Relaxed structures: YBi2O4Br

In YBi2O4Br, every Y atom was replaced by Sc or La. Each began in the structure of YBi2O4Br, and the atoms and the lattice relaxed within its symmetry.

YBi2O4Br (P4/mmm), relaxed in r2SCAN (our DFT code):
{"group": "P4/mmm", "cell": {"a": 3.879, "c": 9.259}, "sites": [["Bi", "2h", 0.5, 0.5, 0.2679], ["Br", "1b", 0, 0, 0.5], ["O", "4i", 0, 0.5, 0.1488], ["Y", "1a", 0, 0, 0]]}

YBi2O4Br (P4/mmm), relaxed in rev-vdW-DF2 (VASP):
{"group": "P4/mmm", "cell": {"a": 3.892, "c": 9.18}, "sites": [["Bi", "2h", 0.5, 0.5, 0.2716], ["Br", "1b", 0, 0, 0.5], ["O", "4i", 0, 0.5, 0.1495], ["Y", "1a", 0, 0, 0]]}

YBi2O4Br (P4/mmm), relaxed in rMS-RPBEl (VASP):
{"group": "P4/mmm", "cell": {"a": 3.915, "c": 9.379}, "sites": [["Bi", "2h", 0.5, 0.5, 0.2667], ["Br", "1b", 0, 0, 0.5], ["O", "4i", 0, 0.5, 0.1478], ["Y", "1a", 0, 0, 0]]}

YBi2O4Br (P4/mmm), relaxed in LDA (CP2K):
{"group": "P4/mmm", "cell": {"a": 3.849, "c": 8.996}, "sites": [["Bi", "2h", 0.5, 0.5, 0.2739], ["Br", "1b", 0, 0, 0.5], ["O", "4i", 0, 0.5, 0.1491], ["Y", "1a", 0, 0, 0]]}

ScBi2O4Br (P4/mmm), unstable to distortion according to a learned potential, relaxed in PBEsol (our DFT code):
{"group": "P4/mmm", "cell": {"a": 3.768, "c": 9.051}, "sites": [["Bi", "2h", 0.5, 0.5, 0.267], ["Br", "1b", 0, 0, 0.5], ["O", "4i", 0, 0.5, 0.1396], ["Sc", "1a", 0, 0, 0]]}

ScBi2O4Br (P4/mmm), unstable to distortion according to a learned potential, relaxed in rev-vdW-DF2 (VASP):
{"group": "P4/mmm", "cell": {"a": 3.797, "c": 9.137}, "sites": [["Bi", "2h", 0.5, 0.5, 0.2663], ["Br", "1b", 0, 0, 0.5], ["O", "4i", 0, 0.5, 0.1393], ["Sc", "1a", 0, 0, 0]]}

ScBi2O4Br (P4/mmm), unstable to distortion according to a learned potential, relaxed in rMS-RPBEl (VASP):
{"group": "P4/mmm", "cell": {"a": 3.823, "c": 9.311}, "sites": [["Bi", "2h", 0.5, 0.5, 0.2625], ["Br", "1b", 0, 0, 0.5], ["O", "4i", 0, 0.5, 0.1386], ["Sc", "1a", 0, 0, 0]]}

ScBi2O4Br (P4/mmm), unstable to distortion according to a learned potential, relaxed in LDA (CP2K):
{"group": "P4/mmm", "cell": {"a": 3.755, "c": 8.966}, "sites": [["Bi", "2h", 0.5, 0.5, 0.2682], ["Br", "1b", 0, 0, 0.5], ["O", "4i", 0, 0.5, 0.1386], ["Sc", "1a", 0, 0, 0]]}

LaBi2O4Br (P4/mmm), relaxed in r2SCAN (our DFT code):
{"group": "P4/mmm", "cell": {"a": 3.974, "c": 9.403}, "sites": [["Bi", "2h", 0.5, 0.5, 0.274], ["Br", "1b", 0, 0, 0.5], ["La", "1a", 0, 0, 0], ["O", "4i", 0, 0.5, 0.1612]]}

LaBi2O4Br (P4/mmm), relaxed in PBEsol (our DFT code):
{"group": "P4/mmm", "cell": {"a": 3.954, "c": 9.233}, "sites": [["Bi", "2h", 0.5, 0.5, 0.2781], ["Br", "1b", 0, 0, 0.5], ["La", "1a", 0, 0, 0], ["O", "4i", 0, 0.5, 0.1622]]}

LaBi2O4Br (P4/mmm), relaxed in rev-vdW-DF2 (VASP):
{"group": "P4/mmm", "cell": {"a": 3.986, "c": 9.31}, "sites": [["Bi", "2h", 0.5, 0.5, 0.2773], ["Br", "1b", 0, 0, 0.5], ["La", "1a", 0, 0, 0], ["O", "4i", 0, 0.5, 0.1616]]}

LaBi2O4Br (P4/mmm), relaxed in rMS-RPBEl (VASP):
{"group": "P4/mmm", "cell": {"a": 4.008, "c": 9.528}, "sites": [["Bi", "2h", 0.5, 0.5, 0.2714], ["Br", "1b", 0, 0, 0.5], ["La", "1a", 0, 0, 0], ["O", "4i", 0, 0.5, 0.1587]]}

LaBi2O4Br (P4/mmm), relaxed in LDA (CP2K):
{"group": "P4/mmm", "cell": {"a": 3.952, "c": 9.144}, "sites": [["Bi", "2h", 0.5, 0.5, 0.2798], ["Br", "1b", 0, 0, 0.5], ["La", "1a", 0, 0, 0], ["O", "4i", 0, 0.5, 0.1621]]}

LaBi2O4Br (P4/mmm), held on the lattice of YBi2O4Br, relaxed in r2SCAN (our DFT code):
{"group": "P4/mmm", "cell": {"a": 3.879, "c": 9.26}, "sites": [["Bi", "2h", 0.5, 0.5, 0.282], ["Br", "1b", 0, 0, 0.5], ["La", "1a", 0, 0, 0], ["O", "4i", 0, 0.5, 0.1649]]}

LaBi2O4Br (P4/mmm), held on the lattice of YBi2O4Br, relaxed in PBEsol (our DFT code):
{"group": "P4/mmm", "cell": {"a": 3.863, "c": 9.097}, "sites": [["Bi", "2h", 0.5, 0.5, 0.2861], ["Br", "1b", 0, 0, 0.5], ["La", "1a", 0, 0, 0], ["O", "4i", 0, 0.5, 0.1658]]}

LaBi2O4Br (P4/mmm), held on the lattice of YBi2O4Br, relaxed in rev-vdW-DF2 (VASP):
{"group": "P4/mmm", "cell": {"a": 3.892, "c": 9.18}, "sites": [["Bi", "2h", 0.5, 0.5, 0.2851], ["Br", "1b", 0, 0, 0.5], ["La", "1a", 0, 0, 0], ["O", "4i", 0, 0.5, 0.1651]]}

LaBi2O4Br (P4/mmm), held on the lattice of YBi2O4Br, relaxed in rMS-RPBEl (VASP):
{"group": "P4/mmm", "cell": {"a": 3.916, "c": 9.38}, "sites": [["Bi", "2h", 0.5, 0.5, 0.2797], ["Br", "1b", 0, 0, 0.5], ["La", "1a", 0, 0, 0], ["O", "4i", 0, 0.5, 0.1625]]}

LaBi2O4Br (P4/mmm), held on the lattice of YBi2O4Br, relaxed in LDA (CP2K):
{"group": "P4/mmm", "cell": {"a": 3.849, "c": 8.998}, "sites": [["Bi", "2h", 0.5, 0.5, 0.2883], ["Br", "1b", 0, 0, 0.5], ["La", "1a", 0, 0, 0], ["O", "4i", 0, 0.5, 0.1662]]}
